Trigonal Al2InGa9Se12 from first principles

This crystal was built from InGa3S4 (P3m1; itself made from GaS by substitution) by replacing S by Se, then replacing 66.7% of the In by Al in an ordered pattern.

The geometry is from PBE+D3(BJ) (GPAW, 550 eV cutoff) under symmetry constraints. Single-point runs followed with the hybrid PBE0@PBE (GPAW) and LDA (VASP).

Computing times, on virtual CPUs of a shared server
Method | k-points | One run
PBE+D3(BJ) (GPAW) | 4×4×1 | 4 min on 2 CPUs
LDA (VASP) | 4×4×1 | not given
PBE0@PBE (GPAW) | 2×2×1 | 1.7 min on 4 CPUs
One run is the wall time to compute the 24-atom cell from scratch, at fixed geometry with those k-points, plus any analysis of its bands, orbitals and charges, which differs between methods.

{"space_group": "P31m (No. 157)", "abc_angstrom": [6.561, 6.561, 16.194], "angles": [90, 90, 120], "sites": [["Se", "2b", 0.3333, 0.6667, 0.1011], ["Se", "1a", 0, 0, 0.1002], ["Se", "3c", 0, 0.3483, 0.5972], ["Se", "3c", 0, 0.3429, 0.9028], ["Se", "2b", 0.3333, 0.6667, 0.3976], ["Se", "1a", 0, 0, 0.3989], ["Ga", "3c", 0, 0.3326, 0.1737], ["Ga", "3c", 0, 0.3322, 0.325], ["Ga", "2b", 0.3333, 0.6667, 0.824], ["Ga", "1a", 0, 0, 0.8409], ["Al", "2b", 0.3333, 0.6667, 0.6686], ["In", "1a", 0, 0, 0.6811]]}

Property | PBE+D3(BJ) | PBE0@PBE | LDA
Band gap (eV) | 1.00 | 2.45 | 0.77
Formation energy (eV/atom) | −0.572 | n/a | n/a
Volume per atom (Å³) | 25.15 | n/a | n/a
Harmonic-mean electron mass (m_e) | 0.123 | n/a | 0.105

In PBE+D3(BJ) the gap is direct in this ordered cell; the valence edge is mainly Se p; the conduction edge is mainly Ga s and Se s.

Its PBE+D3(BJ) energy of mixing from InGa3Se4 and AlGa3Se4 in the P3m1 structure is −5 meV/atom.